Computed properties of AgCd2FeTe4 (Cm)

The starting structure is that of CdMnTe2 (R3m), with Mn replaced by equal parts of Ag and Fe in one ordered arrangement.

Method
VASP relaxed the cell in PBE, with PBE PAW potentials (Fe, Ag, Cd, Te), a 450 eV cutoff, Gaussian smearing of 0.1 eV. That geometry also served for r2SCAN (VASP). A copy was also relaxed with the machine-learned potential SevenNet-l3i5.

Computing times, on virtual CPUs of a shared server
Method | k-points | One run
PBE (VASP) | 8×8×5 | 4 min on 16 CPUs
r2SCAN (VASP) | 8×8×5 | 19 min on 16 CPUs
SevenNet-l3i5 | n/a | under 1 s on 1 CPU
One run is the wall time to compute the 8-atom cell from scratch, at fixed geometry with those k-points, plus any analysis of its bands, orbitals and charges, which differs between methods.

The density of states is a broadened average over interpolated bands, and can be 20% or more from the value at the Fermi level itself. The spins were started parallel, and another order may lie lower.

Structure
The crystal is monoclinic (Cm). Its primitive cell in POSCAR format:
AgCd2FeTe4
1.0
-2.2584 7.5273 0.0051
2.2584 7.5273 0.0051
0 -1.2611 -7.7506
Fe Ag Cd Te
1 1 2 4
Direct
0.7538 0.7538 0.2471
0.2521 0.2521 0.7503
0.9993 0.9993 0.0031
0.4935 0.4935 0.4992
0.8082 0.8082 0.9533
0.0639 0.0639 0.6868
0.3012 0.3012 0.4147
0.578 0.578 0.1955

Properties
Property | PBE | SevenNet-l3i5 | r2SCAN
Formation energy (eV/atom) | −0.158 | −0.191 | n/a
Spin moment per atom (μB) | 0.51 | n/a | 0.55
Volume per atom (Å³) | 32.94 | 33.68 | n/a
Bulk modulus (GPa) | n/a | 28 | n/a
Density of states at E_F (states/eV per atom) | 0.57 | n/a | 0.34

It has no band gap in PBE, and the states at the Fermi level are mainly Fe d and Te p.

Stability
At 0 K, SevenNet-l3i5 finds no imaginary vibration in a supercell of 64 atoms.